Relaxed structures: SnSiO4

In SnSiO4, every Sn atom was replaced by Ge or Hf. Each began in the structure of SnSiO4, and the atoms and the lattice relaxed within its symmetry.

SnSiO4 (I-4m2), unstable to distortion according to a learned potential, relaxed in LDA (VASP):
{"group": "I-4m2", "cell": {"a": 3.728, "c": 9.508}, "sites": [["O", "4e", 0, 0, 0.1822], ["O", "4f", 0, 0.5, 0.5282], ["Si", "2a", 0, 0, 0], ["Sn", "2d", 0, 0.5, 0.75]]}

SnSiO4 (I-4m2), unstable to distortion according to a learned potential, relaxed in PBE (CP2K):
{"group": "I-4m2", "cell": {"a": 3.798, "c": 9.647}, "sites": [["O", "4e", 0, 0, 0.181], ["O", "4f", 0, 0.5, 0.5287], ["Si", "2a", 0, 0, 0], ["Sn", "2d", 0, 0.5, 0.75]]}

GeSiO4 (I-4m2), relaxed in PBEsol (GPAW):
{"group": "I-4m2", "cell": {"a": 3.621, "c": 8.856}, "sites": [["Ge", "2d", 0, 0.5, 0.75], ["O", "4e", 0, 0, 0.1984], ["O", "4f", 0, 0.5, 0.5354], ["Si", "2a", 0, 0, 0]]}

HfSiO4 (I-4m2), relaxed in PBEsol (GPAW) (doubtful):
{"group": "I-4m2", "cell": {"a": 3.732, "c": 9.816}, "sites": [["Hf", "2d", 0, 0.5, 0.75], ["O", "4e", 0, 0, 0.1783], ["O", "4f", 0, 0.5, 0.5297], ["Si", "2a", 0, 0, 0]]}

HfSiO4 (I-4m2), relaxed in PBE (CP2K):
{"group": "I-4m2", "cell": {"a": 3.74, "c": 9.787}, "sites": [["Hf", "2d", 0, 0.5, 0.75], ["O", "4e", 0, 0, 0.1795], ["O", "4f", 0, 0.5, 0.5302], ["Si", "2a", 0, 0, 0]]}

GeSiO4 (I-4m2), held on the lattice of SnSiO4, relaxed in PBEsol (GPAW):
{"group": "I-4m2", "cell": {"a": 3.76, "c": 9.513}, "sites": [["Ge", "2d", 0, 0.5, 0.75], ["O", "4e", 0, 0, 0.1908], ["O", "4f", 0, 0.5, 0.5436], ["Si", "2a", 0, 0, 0]]}

GeSiO4 (I-4m2), held on the lattice of SnSiO4, relaxed in LDA (VASP):
{"group": "I-4m2", "cell": {"a": 3.728, "c": 9.508}, "sites": [["Ge", "2d", 0, 0.5, 0.75], ["O", "4e", 0, 0, 0.1898], ["O", "4f", 0, 0.5, 0.5428], ["Si", "2a", 0, 0, 0]]}

GeSiO4 (I-4m2), held on the lattice of SnSiO4, relaxed in PBE (CP2K):
{"group": "I-4m2", "cell": {"a": 3.798, "c": 9.647}, "sites": [["Ge", "2d", 0, 0.5, 0.75], ["O", "4e", 0, 0, 0.188], ["O", "4f", 0, 0.5, 0.5431], ["Si", "2a", 0, 0, 0]]}
